Relaxed structures: Cs2RbTlF4

In Cs2RbTlF4, every Tl atom was replaced by K or In. Each began in the structure of Cs2RbTlF4, and the atoms and the lattice relaxed within its symmetry.

Cs2RbTlF4 (P2/m), relaxed in PBEsol (our DFT code):
{"group": "P2/m", "cell": {"a": 7.044, "b": 4.071, "c": 7.057, "beta": 109.34}, "sites": [["Cs", "1a", 0, 0, 0], ["Cs", "1e", 0.5, 0.5, 0], ["F", "2m", 0.2459, 0, 0.7331], ["F", "2n", 0.2555, 0.5, 0.2664], ["Rb", "1f", 0, 0.5, 0.5], ["Tl", "1g", 0.5, 0, 0.5]]}

Cs2RbTlF4 (P2/m), relaxed in r2SCAN (our DFT code):
{"group": "P2/m", "cell": {"a": 7.101, "b": 4.104, "c": 7.108, "beta": 109.39}, "sites": [["Cs", "1a", 0, 0, 0], ["Cs", "1e", 0.5, 0.5, 0], ["F", "2m", 0.2451, 0, 0.7316], ["F", "2n", 0.2561, 0.5, 0.2681], ["Rb", "1f", 0, 0.5, 0.5], ["Tl", "1g", 0.5, 0, 0.5]]}

Cs2RbTlF4 (P2/m), relaxed in vdW-DF2 (VASP):
{"group": "P2/m", "cell": {"a": 7.253, "b": 4.196, "c": 7.276, "beta": 109.39}, "sites": [["Cs", "1a", 0, 0, 0], ["Cs", "1e", 0.5, 0.5, 0], ["F", "2m", 0.2438, 0, 0.7327], ["F", "2n", 0.2542, 0.5, 0.2663], ["Rb", "1f", 0, 0.5, 0.5], ["Tl", "1g", 0.5, 0, 0.5]]}

Cs2RbTlF4 (P2/m), relaxed in PBEsol+D3(BJ) (GPAW):
{"group": "P2/m", "cell": {"a": 6.955, "b": 4.017, "c": 6.966, "beta": 109.35}, "sites": [["Cs", "1a", 0, 0, 0], ["Cs", "1e", 0.5, 0.5, 0], ["F", "2m", 0.2454, 0, 0.7319], ["F", "2n", 0.256, 0.5, 0.2676], ["Rb", "1f", 0, 0.5, 0.5], ["Tl", "1g", 0.5, 0, 0.5]]}

Cs2RbTlF4 (P2/m), relaxed in HSE12s (our DFT code):
{"group": "P2/m", "cell": {"a": 7.141, "b": 4.123, "c": 7.153, "beta": 109.33}, "sites": [["Cs", "1a", 0, 0, 0], ["Cs", "1e", 0.5, 0.5, 0], ["F", "2m", 0.2451, 0, 0.7335], ["F", "2n", 0.2546, 0.5, 0.2658], ["Rb", "1f", 0, 0.5, 0.5], ["Tl", "1g", 0.5, 0, 0.5]]}

Cs2RbKF4 (P2/m), relaxed in PBEsol (our DFT code):
{"group": "P2/m", "cell": {"a": 6.977, "b": 4.028, "c": 7.026, "beta": 109.29}, "sites": [["Cs", "1a", 0, 0, 0], ["Cs", "1e", 0.5, 0.5, 0], ["F", "2m", 0.2496, 0, 0.7299], ["F", "2n", 0.263, 0.5, 0.2727], ["K", "1g", 0.5, 0, 0.5], ["Rb", "1f", 0, 0.5, 0.5]]}

Cs2RbKF4 (P2/m), relaxed in PBEsol+D3(BJ) (GPAW):
{"group": "P2/m", "cell": {"a": 6.881, "b": 3.971, "c": 6.933, "beta": 109.28}, "sites": [["Cs", "1a", 0, 0, 0], ["Cs", "1e", 0.5, 0.5, 0], ["F", "2m", 0.2497, 0, 0.7283], ["F", "2n", 0.2643, 0.5, 0.2747], ["K", "1g", 0.5, 0, 0.5], ["Rb", "1f", 0, 0.5, 0.5]]}

Cs2RbKF4 (P2/m), relaxed in HSE12s (our DFT code):
{"group": "P2/m", "cell": {"a": 7.045, "b": 4.068, "c": 7.09, "beta": 109.3}, "sites": [["Cs", "1a", 0, 0, 0], ["Cs", "1e", 0.5, 0.5, 0], ["F", "2m", 0.2495, 0, 0.7293], ["F", "2n", 0.2632, 0.5, 0.2731], ["K", "1g", 0.5, 0, 0.5], ["Rb", "1f", 0, 0.5, 0.5]]}

Cs2RbInF4 (P2/m), unstable to distortion according to a learned potential, relaxed in PBEsol (our DFT code):
{"group": "P2/m", "cell": {"a": 7.021, "b": 4.061, "c": 7.032, "beta": 109.18}, "sites": [["Cs", "1a", 0, 0, 0], ["Cs", "1e", 0.5, 0.5, 0], ["F", "2m", 0.2483, 0, 0.7301], ["F", "2n", 0.2572, 0.5, 0.2687], ["In", "1g", 0.5, 0, 0.5], ["Rb", "1f", 0, 0.5, 0.5]]}

Cs2RbInF4 (P2/m), unstable to distortion according to a learned potential, relaxed in r2SCAN (our DFT code):
{"group": "P2/m", "cell": {"a": 7.081, "b": 4.097, "c": 7.087, "beta": 109.25}, "sites": [["Cs", "1a", 0, 0, 0], ["Cs", "1e", 0.5, 0.5, 0], ["F", "2m", 0.2473, 0, 0.7288], ["F", "2n", 0.2577, 0.5, 0.2703], ["In", "1g", 0.5, 0, 0.5], ["Rb", "1f", 0, 0.5, 0.5]]}

Cs2RbInF4 (P2/m), unstable to distortion according to a learned potential, relaxed in vdW-DF2 (VASP):
{"group": "P2/m", "cell": {"a": 7.233, "b": 4.189, "c": 7.265, "beta": 109.34}, "sites": [["Cs", "1a", 0, 0, 0], ["Cs", "1e", 0.5, 0.5, 0], ["F", "2m", 0.2452, 0, 0.7311], ["F", "2n", 0.2565, 0.5, 0.2688], ["In", "1g", 0.5, 0, 0.5], ["Rb", "1f", 0, 0.5, 0.5]]}

Cs2RbInF4 (P2/m), unstable to distortion according to a learned potential, relaxed in PBEsol+D3(BJ) (GPAW):
{"group": "P2/m", "cell": {"a": 6.936, "b": 4.008, "c": 6.942, "beta": 109.18}, "sites": [["Cs", "1a", 0, 0, 0], ["Cs", "1e", 0.5, 0.5, 0], ["F", "2m", 0.248, 0, 0.7289], ["F", "2n", 0.2578, 0.5, 0.2702], ["In", "1g", 0.5, 0, 0.5], ["Rb", "1f", 0, 0.5, 0.5]]}

Cs2RbInF4 (P2/m), unstable to distortion according to a learned potential, relaxed in HSE12s (our DFT code):
{"group": "P2/m", "cell": {"a": 7.121, "b": 4.115, "c": 7.129, "beta": 109.14}, "sites": [["Cs", "1a", 0, 0, 0], ["Cs", "1e", 0.5, 0.5, 0], ["F", "2m", 0.2473, 0, 0.7308], ["F", "2n", 0.2556, 0.5, 0.2674], ["In", "1g", 0.5, 0, 0.5], ["Rb", "1f", 0, 0.5, 0.5]]}

Cs2RbKF4 (P2/m), held on the lattice of Cs2RbTlF4, relaxed in HSE06 (our DFT code):
{"group": "P2/m", "cell": {"a": 7.181, "b": 4.149, "c": 7.194, "beta": 109.34}, "sites": [["Cs", "1a", 0, 0, 0], ["Cs", "1e", 0.5, 0.5, 0], ["F", "2m", 0.2496, 0, 0.7305], ["F", "2n", 0.2622, 0.5, 0.2715], ["K", "1g", 0.5, 0, 0.5], ["Rb", "1f", 0, 0.5, 0.5]]}

Cs2RbKF4 (P2/m), held on the lattice of Cs2RbTlF4, relaxed in PBEsol (our DFT code):
{"group": "P2/m", "cell": {"a": 7.044, "b": 4.071, "c": 7.057, "beta": 109.34}, "sites": [["Cs", "1a", 0, 0, 0], ["Cs", "1e", 0.5, 0.5, 0], ["F", "2m", 0.2496, 0, 0.7304], ["F", "2n", 0.2623, 0.5, 0.2717], ["K", "1g", 0.5, 0, 0.5], ["Rb", "1f", 0, 0.5, 0.5]]}

Cs2RbKF4 (P2/m), held on the lattice of Cs2RbTlF4, relaxed in r2SCAN (our DFT code):
{"group": "P2/m", "cell": {"a": 7.101, "b": 4.104, "c": 7.108, "beta": 109.39}, "sites": [["Cs", "1a", 0, 0, 0], ["Cs", "1e", 0.5, 0.5, 0], ["F", "2m", 0.2495, 0, 0.7282], ["F", "2n", 0.2638, 0.5, 0.2742], ["K", "1g", 0.5, 0, 0.5], ["Rb", "1f", 0, 0.5, 0.5]]}

Cs2RbKF4 (P2/m), held on the lattice of Cs2RbTlF4, relaxed in PBEsol+D3(BJ) (GPAW):
{"group": "P2/m", "cell": {"a": 6.955, "b": 4.017, "c": 6.966, "beta": 109.35}, "sites": [["Cs", "1a", 0, 0, 0], ["Cs", "1e", 0.5, 0.5, 0], ["F", "2m", 0.2496, 0, 0.7289], ["F", "2n", 0.2637, 0.5, 0.2738], ["K", "1g", 0.5, 0, 0.5], ["Rb", "1f", 0, 0.5, 0.5]]}

Cs2RbKF4 (P2/m), held on the lattice of Cs2RbTlF4, relaxed in HSE12s (our DFT code):
{"group": "P2/m", "cell": {"a": 7.141, "b": 4.123, "c": 7.154, "beta": 109.34}, "sites": [["Cs", "1a", 0, 0, 0], ["Cs", "1e", 0.5, 0.5, 0], ["F", "2m", 0.2495, 0, 0.7301], ["F", "2n", 0.2623, 0.5, 0.2719], ["K", "1g", 0.5, 0, 0.5], ["Rb", "1f", 0, 0.5, 0.5]]}
